Relaxed structures: ScZrCoZn

The amount of Hf in ScZrCoZn was varied, by putting it in place of one Zr atom in cells of 32 and 16 atoms. In each cell the atoms and the lattice relaxed.

ScZrCoZn (F-43m), relaxed in PBEsol (our DFT code):
{"group": "F-43m", "cell": {"a": 6.402}, "sites": [["Co", "4c", 0.25, 0.25, 0.25], ["Sc", "4a", 0, 0, 0], ["Zn", "4d", 0.25, 0.25, 0.75], ["Zr", "4b", 0, 0, 0.5]]}

ScZrCoZn (F-43m), relaxed in WC (Quantum ESPRESSO):
{"group": "F-43m", "cell": {"a": 6.401}, "sites": [["Co", "4c", 0.25, 0.25, 0.25], ["Sc", "4a", 0, 0, 0], ["Zn", "4d", 0.25, 0.25, 0.75], ["Zr", "4b", 0, 0, 0.5]]}

ScZrCoZn (F-43m), relaxed in rSCAN (VASP):
{"group": "F-43m", "cell": {"a": 6.453}, "sites": [["Co", "4c", 0.25, 0.25, 0.25], ["Sc", "4a", 0, 0, 0], ["Zn", "4d", 0.25, 0.25, 0.75], ["Zr", "4b", 0, 0, 0.5]]}

ScZrCoZn (F-43m), relaxed in HSE06 (our DFT code):
{"group": "F-43m", "cell": {"a": 6.46}, "sites": [["Co", "4c", 0.25, 0.25, 0.25], ["Sc", "4a", 0, 0, 0], ["Zn", "4d", 0.25, 0.25, 0.75], ["Zr", "4b", 0, 0, 0.5]]}

ScZrCoZn (F-43m), relaxed in HSE12s (our DFT code):
{"group": "F-43m", "cell": {"a": 6.469}, "sites": [["Co", "4c", 0.25, 0.25, 0.25], ["Sc", "4a", 0, 0, 0], ["Zn", "4d", 0.25, 0.25, 0.75], ["Zr", "4b", 0, 0, 0.5]]}

Hf substituting for Zr in ScZrCoZn (F-43m), 12.5% Hf, spin-polarized, relaxed in r2SCAN (our DFT code):
{"group": "F-43m", "cell": {"a": 13.032}, "sites": [["Co", "16e", 0.1249, 0.1249, 0.1249], ["Co", "16e", 0.1259, 0.1259, 0.6259], ["Hf", "4d", 0.25, 0.25, 0.75], ["Sc", "4a", 0, 0, 0], ["Sc", "4b", 0, 0, 0.5], ["Sc", "24g", 0.0004, 0.25, 0.75], ["Zn", "16e", 0.1252, 0.1252, 0.3748], ["Zn", "16e", 0.1258, 0.1258, 0.8742], ["Zr", "4c", 0.25, 0.25, 0.25], ["Zr", "24f", 0, 0, 0.2499]]}

Hf substituting for Zr in ScZrCoZn (F-43m), 12.5% Hf, spin-polarized, relaxed in PBEsol (our DFT code):
{"group": "F-43m", "cell": {"a": 12.804}, "sites": [["Co", "16e", 0.1249, 0.1249, 0.1249], ["Co", "16e", 0.126, 0.126, 0.626], ["Hf", "4d", 0.25, 0.25, 0.75], ["Sc", "4a", 0, 0, 0], ["Sc", "4b", 0, 0, 0.5], ["Sc", "24g", 0.0005, 0.25, 0.75], ["Zn", "16e", 0.1251, 0.1251, 0.3749], ["Zn", "16e", 0.1257, 0.1257, 0.8743], ["Zr", "4c", 0.25, 0.25, 0.25], ["Zr", "24f", 0, 0, 0.2499]]}

Hf substituting for Zr in ScZrCoZn (F-43m), 12.5% Hf, spin-polarized, relaxed in HSE06 (our DFT code):
{"group": "F-43m", "cell": {"a": 13.148}, "sites": [["Co", "16e", 0.1248, 0.1248, 0.1248], ["Co", "16e", 0.1261, 0.1261, 0.6261], ["Hf", "4d", 0.25, 0.25, 0.75], ["Sc", "4a", 0, 0, 0], ["Sc", "4b", 0, 0, 0.5], ["Sc", "24g", 0.0004, 0.25, 0.75], ["Zn", "16e", 0.1252, 0.1252, 0.3748], ["Zn", "16e", 0.1256, 0.1256, 0.8744], ["Zr", "4c", 0.25, 0.25, 0.25], ["Zr", "24f", 0, 0, 0.25]]}

Hf substituting for Zr in ScZrCoZn (F-43m), 12.5% Hf, spin-polarized, relaxed in HSE12s (our DFT code):
{"group": "F-43m", "cell": {"a": 13.223}, "sites": [["Co", "16e", 0.1249, 0.1249, 0.1249], ["Co", "16e", 0.1261, 0.1261, 0.6261], ["Hf", "4d", 0.25, 0.25, 0.75], ["Sc", "4a", 0, 0, 0], ["Sc", "4b", 0, 0, 0.5], ["Sc", "24g", 0.0003, 0.25, 0.75], ["Zn", "16e", 0.1252, 0.1252, 0.3748], ["Zn", "16e", 0.1256, 0.1256, 0.8744], ["Zr", "4c", 0.25, 0.25, 0.25], ["Zr", "24f", 0, 0, 0.2501]]}

Hf substituting for Zr in ScZrCoZn (F-43m), 25% Hf, relaxed in r2SCAN (our DFT code):
{"group": "P-43m", "cell": {"a": 6.448}, "sites": [["Co", "4e", 0.2521, 0.2521, 0.2521], ["Hf", "1b", 0.5, 0.5, 0.5], ["Sc", "1a", 0, 0, 0], ["Sc", "3c", 0, 0.5, 0.5], ["Zn", "4e", 0.252, 0.252, 0.748], ["Zr", "3d", 0, 0, 0.5]]}

Hf substituting for Zr in ScZrCoZn (F-43m), 25% Hf, relaxed in PBEsol (our DFT code):
{"group": "P-43m", "cell": {"a": 6.394}, "sites": [["Co", "4e", 0.2518, 0.2518, 0.2518], ["Hf", "1b", 0.5, 0.5, 0.5], ["Sc", "1a", 0, 0, 0], ["Sc", "3c", 0, 0.5, 0.5], ["Zn", "4e", 0.2516, 0.2516, 0.7484], ["Zr", "3d", 0, 0, 0.5]]}

Hf substituting for Zr in ScZrCoZn (F-43m), 25% Hf, relaxed in WC (Quantum ESPRESSO):
{"group": "P-43m", "cell": {"a": 6.392}, "sites": [["Co", "4e", 0.252, 0.252, 0.252], ["Hf", "1b", 0.5, 0.5, 0.5], ["Sc", "1a", 0, 0, 0], ["Sc", "3c", 0, 0.5, 0.5], ["Zn", "4e", 0.2516, 0.2516, 0.7484], ["Zr", "3d", 0, 0, 0.5]]}

Hf substituting for Zr in ScZrCoZn (F-43m), 25% Hf, relaxed in rSCAN (VASP):
{"group": "P-43m", "cell": {"a": 6.441}, "sites": [["Co", "4e", 0.2521, 0.2521, 0.2521], ["Hf", "1b", 0.5, 0.5, 0.5], ["Sc", "1a", 0, 0, 0], ["Sc", "3c", 0, 0.5, 0.5], ["Zn", "4e", 0.2522, 0.2522, 0.7478], ["Zr", "3d", 0, 0, 0.5]]}

Hf substituting for Zr in ScZrCoZn (F-43m), 25% Hf, relaxed in HSE06 (our DFT code):
{"group": "P-43m", "cell": {"a": 6.454}, "sites": [["Co", "4e", 0.251, 0.251, 0.251], ["Hf", "1b", 0.5, 0.5, 0.5], ["Sc", "1a", 0, 0, 0], ["Sc", "3c", 0, 0.5, 0.5], ["Zn", "4e", 0.2511, 0.2511, 0.7489], ["Zr", "3d", 0, 0, 0.5]]}

Hf substituting for Zr in ScZrCoZn (F-43m), 25% Hf, relaxed in HSE12s (our DFT code):
{"group": "P-43m", "cell": {"a": 6.461}, "sites": [["Co", "4e", 0.2508, 0.2508, 0.2508], ["Hf", "1b", 0.5, 0.5, 0.5], ["Sc", "1a", 0, 0, 0], ["Sc", "3c", 0, 0.5, 0.5], ["Zn", "4e", 0.2512, 0.2512, 0.7488], ["Zr", "3d", 0, 0, 0.5]]}
